Relaxed structures: SrTl2O2

In SrTl2O2, a fraction x of the Tl atoms was replaced by K. Every composition used one cell of 10 atoms with 4 of these sites, and the atoms and the lattice relaxed.

SrTl2O2 (R-3m), relaxed in rVV10 (our DFT code):
{"group": "R-3m", "cell": {"a": 3.667, "c": 27.508}, "sites": [["O", "6c", 0, 0, 0.3849], ["Sr", "3a", 0, 0, 0], ["Tl", "6c", 0, 0, 0.2253]]}

SrTl2O2 (started in R-3m), relaxed in vdW-DF-C09 (SIESTA):
{"group": "C2/m", "cell": {"a": 6.275, "b": 3.624, "c": 9.241, "beta": 103.09}, "sites": [["O", "4i", 0.1146, 0.5, 0.844], ["Sr", "2a", 0, 0, 0], ["Tl", "4i", 0.2248, 0, 0.6739]]}

Sr2KTl3O4 (Cm), relaxed in r2SCAN+D3(BJ) (our DFT code):
{"group": "Cm", "cell": {"a": 18.494, "b": 3.626, "c": 6.207, "beta": 97.66}, "sites": [["K", "2a", 0.1687, 0.5, 0.9033], ["O", "2a", 0.0759, 0.5, 0.2051], ["O", "2a", 0.0764, 0, 0.6849], ["O", "2a", 0.4178, 0.5, 0.2957], ["O", "2a", 0.4225, 0, 0.8078], ["Sr", "2a", 0.0036, 0, 0.9977], ["Sr", "2a", 0.4999, 0, 0.5017], ["Tl", "2a", 0.1539, 0, 0.4046], ["Tl", "2a", 0.3397, 0.5, 0.6015], ["Tl", "2a", 0.3416, 0, 0.0977]]}

Sr2KTl3O4 (Cm), relaxed in HSE06+D3(BJ) (our DFT code):
{"group": "Cm", "cell": {"a": 18.172, "b": 3.587, "c": 6.142, "beta": 98.0}, "sites": [["K", "2a", 0.3295, 0, 0.0927], ["O", "2a", 0.0784, 0.5, 0.1927], ["O", "2a", 0.0839, 0, 0.7069], ["O", "2a", 0.4225, 0, 0.7917], ["O", "2a", 0.4225, 0.5, 0.3145], ["Sr", "2a", 0.0002, 0.5, 0.498], ["Sr", "2a", 0.496, 0.5, 0.0021], ["Tl", "2a", 0.16, 0.5, 0.9073], ["Tl", "2a", 0.1632, 0, 0.403], ["Tl", "2a", 0.3436, 0.5, 0.5911]]}

SrKTlO2 (C2/m), relaxed in r2SCAN+D3(BJ) (our DFT code):
{"group": "C2/m", "cell": {"a": 18.65, "b": 3.627, "c": 6.24, "beta": 103.19}, "sites": [["K", "4i", 0.0818, 0.5, 0.2982], ["O", "4i", 0.1703, 0.5, 0.0111], ["O", "4i", 0.1727, 0, 0.5475], ["Sr", "4i", 0.2464, 0, 0.2511], ["Tl", "4i", 0.0967, 0, 0.7961]]}

SrKTlO2 (C2/m), relaxed in HSE06+D3(BJ) (our DFT code):
{"group": "C2/m", "cell": {"a": 18.345, "b": 3.585, "c": 6.181, "beta": 103.36}, "sites": [["K", "4i", 0.0801, 0.5, 0.2952], ["O", "4i", 0.1689, 0.5, 0.0084], ["O", "4i", 0.1718, 0, 0.5475], ["Sr", "4i", 0.2462, 0, 0.2511], ["Tl", "4i", 0.0948, 0, 0.7934]]}

SrKTlO2 (C2/m), relaxed in vdW-DF-C09 (SIESTA):
{"group": "C2/m", "cell": {"a": 18.584, "b": 3.64, "c": 6.263, "beta": 103.45}, "sites": [["K", "4i", 0.0836, 0.5, 0.2999], ["O", "4i", 0.1705, 0.5, 0.0148], ["O", "4i", 0.1726, 0, 0.5431], ["Sr", "4i", 0.2476, 0, 0.2514], ["Tl", "4i", 0.0949, 0, 0.797]]}

Sr2K3TlO4 (Cm), relaxed in r2SCAN+D3(BJ) (our DFT code):
{"group": "Cm", "cell": {"a": 17.989, "b": 3.699, "c": 6.334, "beta": 97.7}, "sites": [["K", "2a", 0.1592, 0.5, 0.8944], ["K", "2a", 0.3392, 0.5, 0.5986], ["K", "2a", 0.3403, 0, 0.1134], ["O", "2a", 0.0838, 0.5, 0.2138], ["O", "2a", 0.0843, 0, 0.6758], ["O", "2a", 0.4216, 0.5, 0.2979], ["O", "2a", 0.4227, 0, 0.8087], ["Sr", "2a", 0.4965, 0.5, 0.9985], ["Sr", "2a", 0.4967, 0, 0.4984], ["Tl", "2a", 0.1558, 0, 0.4004]]}

Sr2K3TlO4 (Cm), relaxed in HSE06+D3(BJ) (our DFT code):
{"group": "Cm", "cell": {"a": 17.525, "b": 3.658, "c": 6.271, "beta": 97.65}, "sites": [["K", "2a", 0.1632, 0.5, 0.8858], ["K", "2a", 0.1639, 0, 0.4018], ["K", "2a", 0.3374, 0, 0.1049], ["O", "2a", 0.0791, 0.5, 0.1909], ["O", "2a", 0.0797, 0, 0.7022], ["O", "2a", 0.4133, 0.5, 0.3245], ["O", "2a", 0.4142, 0, 0.7855], ["Sr", "2a", 0.0036, 0.5, 0.5014], ["Sr", "2a", 0.0041, 0, 0.0019], ["Tl", "2a", 0.3415, 0.5, 0.601]]}

SrK2O2 (C2/m), relaxed in rVV10 (our DFT code):
{"group": "C2/m", "cell": {"a": 6.638, "b": 3.832, "c": 9.281, "beta": 103.88}, "sites": [["K", "4i", 0.2312, 0, 0.6955], ["O", "4i", 0.1135, 0.5, 0.8414], ["Sr", "2a", 0, 0, 0]]}

SrK2O2 (started in C2/m), relaxed in r2SCAN+D3(BJ) (our DFT code) (doubtful: it relaxed to a cell whose proportions differ from the given one's by over 8%):
{"group": "R-3m", "cell": {"a": 3.812, "c": 24.314}, "sites": [["K", "6c", 0, 0, 0.2235], ["O", "6c", 0, 0, 0.3918], ["Sr", "3a", 0, 0, 0]]}

SrK2O2 (C2/m), relaxed in vdW-DF-C09 (SIESTA) (doubtful: it relaxed to a cell whose proportions differ from the given one's by over 8%):
{"group": "C2/m", "cell": {"a": 6.566, "b": 3.791, "c": 8.537, "beta": 104.87}, "sites": [["K", "4i", 0.2246, 0, 0.674], ["O", "4i", 0.1091, 0.5, 0.8275], ["Sr", "2a", 0, 0, 0]]}
